Trigonal Pt2NiGe4 from first principles

The starting structure is a calculated one from the Alexandria database (agm002297003).

Structure relaxed by r2SCAN in our DFT code. Also run on that structure: the hybrid HSE06 (our DFT code). Relaxed separately: PBEsol (our DFT code) and the machine-learned potential MACE-MPA-0.

Computing times, on virtual CPUs of a shared AMD EPYC server
Method | k-points | One run
r2SCAN (our DFT code) | 11×11×11 | 88 s on 1 CPU
r2SCAN (VASP) | 11×11×11 | not given
PBEsol (our DFT code) | 11×11×11 | 64 s on 1 CPU
r2SCAN (our DFT code, second run) | 11×11×11 | 66 s on 1 CPU
HSE06 (our DFT code) | 10×10×10 | 47 s on 16 CPUs
MACE-MPA-0 | n/a | under 1 s on 1 CPU
One run is the wall time to compute the 7-atom cell from scratch, at fixed geometry with those k-points, plus any analysis of its bands, orbitals and charges, which differs between methods.

The properties listed below are for a state with no moment on Ni. HSE06 tends to make a metal's bands too wide and its moments too large, so a GGA is often nearer to measurement. The density of states is a broadened average over interpolated bands, and can be 20% or more from the value at the Fermi level itself.

Property | r2SCAN | HSE06 | PBEsol | MACE-MPA-0
Formation energy (eV/atom) | −0.293 | n/a | −0.356 | −0.336
Volume per atom (Å³) | 16.59 | n/a | 16.44 | 16.94
Bulk modulus (GPa) | n/a | n/a | 143 | 118
Density of states at E_F (states/eV per atom) | 0.35 | 0.28 | 0.37 | n/a
Highest phonon at Γ (cm⁻¹) | n/a | n/a | 280 | 229

It has no band gap in r2SCAN. It has none in HSE06 either.

At 0 K, PBEsol finds no imaginary vibration at the zone centre.

{"space_group": "R-3m (No. 166, hexagonal axes)", "abc_angstrom": [3.92, 3.92, 26.181], "angles": [90, 90, 120], "sites": [["Ni", "3a", 0, 0, 0], ["Ge", "6c", 0, 0, 0.1984], ["Ge", "6c", 0, 0, 0.3735], ["Pt", "6c", 0, 0, 0.0966]]}